Relaxed structures: HfZrS3Se

Sheets with different numbers of (100) layers were taken from layered HfZrS3Se, stacked as in the bulk. Indices refer to the conventional cell of the ordered crystal (Pm). Each sheet stands free in vacuum, and its atoms and in-plane lattice relaxed.

A sheet of HfZrS3Se (Pm), 1 layer, relaxed in PBE+D3(BJ) (VASP):
6
Lattice="3.6601 0 0 0 6.3258 0 0 0 16.0721" pbc="T T F"
Se 1.83 4.209 6.487
S 0 1.066 6.686
Zr 1.83 0.008 8.131
Hf 0 3.147 8.138
S 1.83 2.14 9.564
S 0 5.246 9.564

A sheet of HfZrS3Se (Pm), 2 layers, relaxed in PBE+D3(BJ) (VASP):
12
Lattice="3.6537 0 0 0 6.3149 0 0 0 21.9163" pbc="T T F"
Se 1.827 4.202 6.471
S 0 1.064 6.668
Zr 1.827 0.011 8.118
Hf 0 3.141 8.122
S 0 5.239 9.548
S 1.827 2.135 9.552
Se 1.827 4.216 12.358
S 0 1.088 12.533
Zr 1.827 0.029 13.981
Hf 0 3.16 14.004
S 1.827 2.149 15.43
S 0 5.262 15.421
